Relaxed structures: InGaPSb

In InGaPSb, every P atom was replaced by N or As. Each began in the structure of InGaPSb, and the atoms and the lattice relaxed within its symmetry.

InGaAsSb (Pmm2), held on the lattice of InGaPSb, relaxed in PBE (VASP):
{"group": "Pmm2", "cell": {"a": 4.254, "b": 4.316, "c": 6.126}, "sites": [["As", "1c", 0.5, 0, 0.7669], ["Ga", "1a", 0, 0, 0.9846], ["In", "1d", 0.5, 0.5, 0.5189], ["Sb", "1b", 0, 0.5, 0.2297]]}
